Relaxed structures: Bi6TeO12

In Bi6TeO12, every Bi atom was replaced by Sb or Lu. Each began in the structure of Bi6TeO12, and the atoms and the lattice relaxed within its symmetry.

Bi6TeO12 (R-3), relaxed in PBEsol (VASP):
{"group": "R-3", "cell": {"a": 10.329, "c": 9.4}, "sites": [["Bi", "18f", 0.0459, 0.2447, 0.6523], ["O", "18f", 0.039, 0.2085, 0.3944], ["O", "18f", 0.0397, 0.1745, 0.8853], ["Te", "3a", 0, 0, 0]]}

Bi6TeO12 (R-3), relaxed in MS2 (VASP):
{"group": "R-3", "cell": {"a": 10.377, "c": 9.377}, "sites": [["Bi", "18f", 0.0461, 0.2427, 0.6538], ["O", "18f", 0.039, 0.2062, 0.393], ["O", "18f", 0.0406, 0.1731, 0.8851], ["Te", "3a", 0, 0, 0]]}

Sb6TeO12 (R-3), relaxed in PBEsol (VASP):
{"group": "R-3", "cell": {"a": 10.682, "c": 9.053}, "sites": [["O", "18f", 0.038, 0.1826, 0.3819], ["O", "18f", 0.0449, 0.1696, 0.8815], ["Sb", "18f", 0.0459, 0.2184, 0.6642], ["Te", "3a", 0, 0, 0]]}

Sb6TeO12 (R-3), relaxed in MS2 (VASP):
{"group": "R-3", "cell": {"a": 10.915, "c": 9.051}, "sites": [["O", "18f", 0.0375, 0.1766, 0.3804], ["O", "18f", 0.0434, 0.1646, 0.8816], ["Sb", "18f", 0.0452, 0.2117, 0.6669], ["Te", "3a", 0, 0, 0]]}

Lu6TeO12 (R-3), relaxed in r2SCAN (VASP):
{"group": "R-3", "cell": {"a": 9.64, "c": 9.147}, "sites": [["Lu", "18f", 0.0404, 0.253, 0.6428], ["O", "18f", 0.031, 0.2224, 0.3994], ["O", "18f", 0.0388, 0.1866, 0.8873], ["Te", "3a", 0, 0, 0]]}

Lu6TeO12 (R-3), relaxed in PBEsol (VASP):
{"group": "R-3", "cell": {"a": 9.602, "c": 9.119}, "sites": [["Lu", "18f", 0.0401, 0.2533, 0.6421], ["O", "18f", 0.031, 0.2221, 0.3994], ["O", "18f", 0.0398, 0.1891, 0.8868], ["Te", "3a", 0, 0, 0]]}

Lu6TeO12 (R-3), relaxed in MS2 (VASP):
{"group": "R-3", "cell": {"a": 9.598, "c": 9.114}, "sites": [["Lu", "18f", 0.0415, 0.2539, 0.6439], ["O", "18f", 0.0313, 0.2223, 0.3993], ["O", "18f", 0.0408, 0.189, 0.8876], ["Te", "3a", 0, 0, 0]]}

Lu6TeO12 (R-3), held on the lattice of Bi6TeO12, relaxed in r2SCAN (VASP):
{"group": "R-3", "cell": {"a": 10.464, "c": 9.354}, "sites": [["Lu", "18f", 0.0273, 0.2393, 0.6443], ["O", "18f", 0.0097, 0.1654, 0.8835], ["O", "18f", 0.0243, 0.2215, 0.3991], ["Te", "3a", 0, 0, 0]]}

Lu6TeO12 (R-3), held on the lattice of Bi6TeO12, relaxed in PBEsol (VASP):
{"group": "R-3", "cell": {"a": 10.329, "c": 9.4}, "sites": [["Lu", "18f", 0.0298, 0.2425, 0.6415], ["O", "18f", 0.01, 0.1694, 0.884], ["O", "18f", 0.0246, 0.2214, 0.3995], ["Te", "3a", 0, 0, 0]]}

Lu6TeO12 (R-3), held on the lattice of Bi6TeO12, relaxed in MS2 (VASP):
{"group": "R-3", "cell": {"a": 10.377, "c": 9.376}, "sites": [["Lu", "18f", 0.0274, 0.2406, 0.6423], ["O", "18f", 0.0074, 0.1671, 0.8835], ["O", "18f", 0.024, 0.2207, 0.3987], ["Te", "3a", 0, 0, 0]]}
